Crystal record: NbRh2 (Fd-3m)

This crystal was derived from NbCo2 (Fd-3m) by replacing Co by Rh.

Method
r2SCAN: meta-GGA DFT (our DFT code), gave the structure
HSE06: hybrid DFT (our DFT code), relaxed for itself
PBEsol: plane-wave DFT (our DFT code), relaxed for itself
RPA@r2SCAN: random-phase approximation (VASP), at the r2SCAN geometry

Computing times, on virtual CPUs of a shared AMD EPYC server
Method | k-points | One run
r2SCAN (our DFT code) | 9×9×9 | 28 s on 1 CPU
PBEsol (our DFT code) | 9×9×9 | 16 s on 1 CPU
rSCAN (VASP) | 9×9×9 | not given
r2SCAN-L (VASP) | 9×9×9 | not given
HSE06 (our DFT code) | 7×7×7 | 33 s on 4 CPUs
HSE12 (our DFT code) | 7×7×7 | 29 s on 4 CPUs
RPA@r2SCAN (VASP) | n/a | not given
One run is the wall time to compute the 6-atom cell from scratch, at fixed geometry with those k-points, plus any analysis of its bands, orbitals and charges, which differs between methods. The RPA's time for a cell covers about twenty starts of its program, on the primitive cell and several k-meshes, which count as one run.

A machine-learned potential finds that this structure, once disturbed, distorts and gains at least 116 meV per atom. The RPA's numerical error is about 5 meV per atom in a crystal with a clear gap and 15 in one without, or at times three times that, so it doesn't resolve smaller differences. HSE06 tends to make a metal's bands too wide and its moments too large, so a GGA is often nearer to measurement. The density of states is a broadened average over interpolated bands, and can be 20% or more from the value at the Fermi level itself.

Structure
Cubic, Fd-3m (No. 227, origin choice 1), with a = 7.182 Å
Rh 16d (0.125, 0.125, 0.625)
Nb 8a (0, 0, 0)

Properties
Property | r2SCAN | HSE06 | PBEsol | RPA@r2SCAN
Formation energy (eV/atom) | −0.202 | −0.251 | −0.184 | −0.189
Volume per atom (Å³) | 15.44 | 15.19 | 15.18 | n/a
Bulk modulus (GPa) | 254 | 266 | 262 | n/a
Density of states at E_F (states/eV per atom) | 1.40 | 1.12 | 1.44 | n/a
Shear modulus (GPa) | 104 | n/a | 114 | n/a
Debye temperature from elasticity (K) | 417 | n/a | 435 | n/a
Highest phonon at Γ (cm⁻¹) | n/a | 347 | 356 | n/a

It has no band gap in r2SCAN, and the states at the Fermi level are mainly Rh d and Nb d. It has none in HSE06 or HSE12 either.

Stability
At 0 K, PBEsol finds it unstable, with imaginary vibration at the zone centre (down to 122i cm⁻¹).